Relaxed structures: SrTiO3

In SrTiO3, one Ti atom in 8 was replaced by Nb or In. All runs used one cell of 40 atoms, in which the atoms and the lattice relaxed.

In substituting for Ti in SrTiO3 (Pm-3m), 1 in 8, spin-polarized, relaxed in PBE (Quantum ESPRESSO):
{"group": "Pm-3m", "cell": {"a": 7.948}, "sites": [["In", "1a", 0, 0, 0], ["O", "6e", 0, 0, 0.2637], ["O", "6f", 0.251, 0.5, 0.5], ["O", "12h", 0, 0.2526, 0.5], ["Sr", "8g", 0.2509, 0.2509, 0.2509], ["Ti", "1b", 0.5, 0.5, 0.5], ["Ti", "3c", 0, 0.5, 0.5], ["Ti", "3d", 0, 0, 0.5]]}
